Relaxed structures: Cd5Hg3Te8

The Cd and Hg atoms of Cd5Hg3Te8 were arranged in different patterns on the sites that they share. All patterns used one cell of 16 atoms with 8 of these sites, and the atoms and the lattice relaxed.

Cd5Hg3Te8 (Pm), Pm order with 33% unlike pairs, relaxed in r2SCAN (VASP):
{"group": "Pm", "cell": {"a": 8.023, "b": 4.644, "c": 15.209, "beta": 90.0}, "sites": [["Cd", "1a", 0.3339, 0, 0.0001], ["Cd", "1a", 0.6662, 0, 0.2497], ["Cd", "1a", 0.6667, 0, 0.7504], ["Cd", "1b", 0.1662, 0.5, 0.2497], ["Cd", "1b", 0.8334, 0.5, 0.0002], ["Hg", "1a", 0.3339, 0, 0.5003], ["Hg", "1b", 0.166, 0.5, 0.7504], ["Hg", "1b", 0.8342, 0.5, 0.5002], ["Te", "1a", 0.3326, 0, 0.1873], ["Te", "1a", 0.3333, 0, 0.6875], ["Te", "1a", 0.6673, 0, 0.9375], ["Te", "1a", 0.6674, 0, 0.4368], ["Te", "1b", 0.1671, 0.5, 0.9381], ["Te", "1b", 0.1673, 0.5, 0.4369], ["Te", "1b", 0.832, 0.5, 0.6876], ["Te", "1b", 0.8326, 0.5, 0.1873]]}

Cd5Hg3Te8 (Pm), Pm order with 33% unlike pairs, relaxed in LDA (VASP):
{"group": "Pm", "cell": {"a": 7.857, "b": 4.553, "c": 14.913, "beta": 90.04}, "sites": [["Cd", "1a", 0.3337, 0, 0.9996], ["Cd", "1a", 0.6662, 0, 0.7505], ["Cd", "1a", 0.6666, 0, 0.2494], ["Cd", "1b", 0.166, 0.5, 0.7504], ["Cd", "1b", 0.8331, 0.5, 0.9997], ["Hg", "1a", 0.3341, 0, 0.5], ["Hg", "1b", 0.1663, 0.5, 0.2493], ["Hg", "1b", 0.8341, 0.5, 0.4997], ["Te", "1a", 0.3325, 0, 0.8126], ["Te", "1a", 0.3335, 0, 0.3126], ["Te", "1a", 0.6673, 0, 0.0624], ["Te", "1a", 0.6678, 0, 0.5636], ["Te", "1b", 0.1672, 0.5, 0.0616], ["Te", "1b", 0.1675, 0.5, 0.5635], ["Te", "1b", 0.8316, 0.5, 0.3123], ["Te", "1b", 0.8324, 0.5, 0.8128]]}

Cd5Hg3Te8 (Pm), Pm order with 54% unlike pairs, relaxed in r2SCAN (VASP):
{"group": "Pm", "cell": {"a": 8.019, "b": 4.644, "c": 15.215, "beta": 90.0}, "sites": [["Cd", "1a", 0.3341, 0, 0.0004], ["Cd", "1b", 0.1668, 0.5, 0.7506], ["Cd", "1b", 0.1676, 0.5, 0.2503], ["Cd", "1b", 0.8332, 0.5, 0.5003], ["Cd", "1b", 0.8345, 0.5, 0.9999], ["Hg", "1a", 0.3335, 0, 0.5006], ["Hg", "1a", 0.6666, 0, 0.7508], ["Hg", "1a", 0.667, 0, 0.2506], ["Te", "1a", 0.3325, 0, 0.6879], ["Te", "1a", 0.3327, 0, 0.1874], ["Te", "1a", 0.6676, 0, 0.4378], ["Te", "1a", 0.6678, 0, 0.9382], ["Te", "1b", 0.1664, 0.5, 0.4371], ["Te", "1b", 0.1682, 0.5, 0.9375], ["Te", "1b", 0.8337, 0.5, 0.6873], ["Te", "1b", 0.8342, 0.5, 0.187]]}

Cd5Hg3Te8 (Pm), Pm order with 54% unlike pairs, relaxed in LDA (VASP):
{"group": "Pm", "cell": {"a": 7.854, "b": 4.552, "c": 14.913, "beta": 90.01}, "sites": [["Cd", "1a", 0.3339, 0, 0.9996], ["Cd", "1b", 0.1668, 0.5, 0.2492], ["Cd", "1b", 0.1673, 0.5, 0.7499], ["Cd", "1b", 0.8337, 0.5, 0.4997], ["Cd", "1b", 0.8344, 0.5, 0.0001], ["Hg", "1a", 0.3336, 0, 0.4994], ["Hg", "1a", 0.6667, 0, 0.2491], ["Hg", "1a", 0.6669, 0, 0.7495], ["Te", "1a", 0.332, 0, 0.3119], ["Te", "1a", 0.3322, 0, 0.8127], ["Te", "1a", 0.6678, 0, 0.0616], ["Te", "1a", 0.6683, 0, 0.562], ["Te", "1b", 0.1665, 0.5, 0.5632], ["Te", "1b", 0.1682, 0.5, 0.0624], ["Te", "1b", 0.834, 0.5, 0.3128], ["Te", "1b", 0.8342, 0.5, 0.8131]]}

Cd5Hg3Te8 (Pm), Pm order with 50% unlike pairs, relaxed in r2SCAN (VASP):
{"group": "Pm", "cell": {"a": 8.019, "b": 4.644, "c": 15.216, "beta": 90.04}, "sites": [["Cd", "1a", 0.3342, 0, 0.0003], ["Cd", "1a", 0.6674, 0, 0.7507], ["Cd", "1b", 0.1678, 0.5, 0.2503], ["Cd", "1b", 0.8333, 0.5, 0.0001], ["Cd", "1b", 0.8339, 0.5, 0.5004], ["Hg", "1a", 0.3337, 0, 0.5005], ["Hg", "1a", 0.6672, 0, 0.2506], ["Hg", "1b", 0.1666, 0.5, 0.7507], ["Te", "1a", 0.3328, 0, 0.1873], ["Te", "1a", 0.3337, 0, 0.6878], ["Te", "1a", 0.6673, 0, 0.9376], ["Te", "1a", 0.6681, 0, 0.4378], ["Te", "1b", 0.1667, 0.5, 0.4372], ["Te", "1b", 0.1673, 0.5, 0.9382], ["Te", "1b", 0.8321, 0.5, 0.6874], ["Te", "1b", 0.8343, 0.5, 0.1871]]}

Cd5Hg3Te8 (Pm), Pm order with 50% unlike pairs, relaxed in LDA (VASP):
{"group": "Pm", "cell": {"a": 7.854, "b": 4.552, "c": 14.915, "beta": 90.02}, "sites": [["Cd", "1a", 0.334, 0, 0.9995], ["Cd", "1a", 0.6672, 0, 0.2492], ["Cd", "1b", 0.1673, 0.5, 0.7498], ["Cd", "1b", 0.8332, 0.5, 0.0001], ["Cd", "1b", 0.834, 0.5, 0.4993], ["Hg", "1a", 0.334, 0, 0.4998], ["Hg", "1a", 0.6672, 0, 0.7496], ["Hg", "1b", 0.1667, 0.5, 0.2492], ["Te", "1a", 0.3324, 0, 0.8126], ["Te", "1a", 0.334, 0, 0.3123], ["Te", "1a", 0.6673, 0, 0.0624], ["Te", "1a", 0.6689, 0, 0.5622], ["Te", "1b", 0.1665, 0.5, 0.563], ["Te", "1b", 0.1675, 0.5, 0.0615], ["Te", "1b", 0.8319, 0.5, 0.3125], ["Te", "1b", 0.8343, 0.5, 0.8132]]}

Cd5Hg3Te8 (Pm), Pm order with 46% unlike pairs, relaxed in r2SCAN (VASP):
{"group": "Pm", "cell": {"a": 8.023, "b": 4.644, "c": 15.207, "beta": 90.0}, "sites": [["Cd", "1a", 0.3338, 0, 0.5], ["Cd", "1a", 0.3344, 0, 0.9998], ["Cd", "1b", 0.1672, 0.5, 0.7493], ["Cd", "1b", 0.8342, 0.5, 0], ["Cd", "1b", 0.8344, 0.5, 0.5002], ["Hg", "1a", 0.6662, 0, 0.2493], ["Hg", "1a", 0.6667, 0, 0.7494], ["Hg", "1b", 0.1661, 0.5, 0.2493], ["Te", "1a", 0.3324, 0, 0.8125], ["Te", "1a", 0.3329, 0, 0.3128], ["Te", "1a", 0.6675, 0, 0.5618], ["Te", "1a", 0.6679, 0, 0.0618], ["Te", "1b", 0.1678, 0.5, 0.5624], ["Te", "1b", 0.1679, 0.5, 0.0619], ["Te", "1b", 0.8329, 0.5, 0.3128], ["Te", "1b", 0.8341, 0.5, 0.8127]]}

Cd5Hg3Te8 (Pm), Pm order with 46% unlike pairs, relaxed in LDA (VASP):
{"group": "Pm", "cell": {"a": 7.859, "b": 4.553, "c": 14.909, "beta": 90.02}, "sites": [["Cd", "1a", 0.3335, 0, 0.5001], ["Cd", "1a", 0.334, 0, 0.9996], ["Cd", "1b", 0.1672, 0.5, 0.7494], ["Cd", "1b", 0.834, 0.5, 0.9999], ["Cd", "1b", 0.8342, 0.5, 0.5001], ["Hg", "1a", 0.6666, 0, 0.2493], ["Hg", "1a", 0.6668, 0, 0.7494], ["Hg", "1b", 0.1667, 0.5, 0.2494], ["Te", "1a", 0.3321, 0, 0.8125], ["Te", "1a", 0.333, 0, 0.3131], ["Te", "1a", 0.6676, 0, 0.5617], ["Te", "1a", 0.6677, 0, 0.0617], ["Te", "1b", 0.1677, 0.5, 0.5625], ["Te", "1b", 0.168, 0.5, 0.0618], ["Te", "1b", 0.833, 0.5, 0.313], ["Te", "1b", 0.8343, 0.5, 0.8128]]}
